Crystal record: Hf8InGaAl2N4 (Imm2)

This crystal was built from Hf4GaAlN2 (P-6m2) by replacing 50% of the Ga by In in an ordered pattern.

How was it computed?
We optimised the atoms and lattice with plane-wave r2SCAN in VASP, keeping the symmetry. For comparison we relaxed it with the machine-learned potential PET-MAD-S 1.6.

Computing times, on virtual CPUs of a shared Intel Xeon server
Method | k-points | One run
r2SCAN (VASP) | 10×10×10 | 9.2 min on 16 CPUs
PET-MAD-S 1.6 | n/a | under 1 s on 1 CPU
One run is the wall time to compute the 16-atom cell from scratch, at fixed geometry with those k-points, plus any analysis of its bands, orbitals and charges, which differs between methods.

The density of states is a broadened average over interpolated bands, and can be 20% or more from the value at the Fermi level itself.

Where are the atoms?
The crystal is orthorhombic (Imm2). Its primitive cell in extended XYZ format, in Å:
16
Lattice="-1.5971 2.7663 0 -4.7871 -2.7638 0 3.1921 -0.0012 14.2818" pbc="T T T"
N -3.188 -1.84 3.597
N -1.602 0.919 3.585
N 1.59 0.918 10.697
N -1.593 0.925 10.685
Al -0.003 1.843 7.14
Al -1.598 -0.922 7.142
In -4.757 -2.746 0
Ga -3.202 -0.004 0
Hf -0.002 -0.001 4.864
Hf -3.188 0.004 4.866
Hf 0.004 0.002 9.415
Hf -3.194 0 9.417
Hf -4.781 -0.916 2.36
Hf -1.61 -0.93 2.315
Hf -0.016 1.835 11.967
Hf -1.589 -0.917 11.921

What is known of its stability?
At 0 K, PET-MAD-S 1.6 finds no imaginary vibration in a supercell of 32 atoms. Its r2SCAN energy of mixing from Hf4GaAlN2 and Hf4InAlN2 in the P-6m2 structure is +8 meV/atom.

What does the calculation predict?
Property | r2SCAN | PET-MAD-S 1.6
Formation energy (eV/atom) | −1.216 | −1.169
Volume per atom (Å³) | 15.76 | 15.94
Bulk modulus (GPa) | n/a | 140
Density of states within 0.4 eV of E_F (states/eV per atom) | 0.32 | n/a

It has no band gap in r2SCAN, and the states at the Fermi level are mainly Hf d.